BaPt2AsSb (P21/m)

The starting structure is a calculated one from the Open Quantum Materials Database.

How was it computed?
The geometry is from r2SCAN (VASP, 520 eV cutoff) under symmetry constraints. Values from PBEsol (VASP) and the machine-learned potential PET-OMAD-S follow a separate relaxation.

Computing times, on virtual CPUs of a shared Intel Xeon server
Method | k-points | One run
r2SCAN (VASP) | 7×7×3 | not given
r2SCAN (GPAW) | 7×7×3 | 4.5 min on 8 CPUs
PBEsol (VASP) | 7×7×3 | not given
r2SCAN-L (VASP) | 7×7×3 | not given
PET-OMAD-S | n/a | under 1 s on 1 CPU
One run is the wall time to compute the 10-atom cell from scratch, at fixed geometry with those k-points, plus any analysis of its bands, orbitals and charges, which differs between methods.

The density of states is a broadened average over interpolated bands, and can be 20% or more from the value at the Fermi level itself.

Where are the atoms?
The crystal is monoclinic (P21/m). Its primitive cell in POSCAR format:
BaPt2AsSb
1.0
4.7376 0 0.0091
0 4.6784 0
-0.2952 0 10.259
As Sb Ba Pt
2 2 2 4
Direct
0.7506 0.75 0.5
0.2494 0.25 0.5
0.2869 0.75 0.873
0.7131 0.25 0.127
0.2427 0.75 0.2629
0.7573 0.25 0.7371
0.2543 0.75 0.6002
0.7457 0.25 0.3998
0.802 0.75 0.0031
0.198 0.25 0.9969

What is known of its stability?
At 0 K, PET-OMAD-S finds a vibration that is very soft or unstable.

What does the calculation predict?
Formation energy (eV/atom): r2SCAN gives −0.923, PBEsol gives −0.843, PET-OMAD-S gives −0.800
Volume per atom (Å³): r2SCAN gives 22.74, PBEsol gives 22.07, PET-OMAD-S gives 22.19
Bulk modulus (GPa): PET-OMAD-S gives 95
Density of states at E_F (states/eV per atom): r2SCAN gives 0.46, PBEsol gives 0.48

It has no band gap in r2SCAN. With 9×9×4 k-points in place of 7×7×3, r2SCAN gives a density of states at E_F of 0.51 states/eV per atom.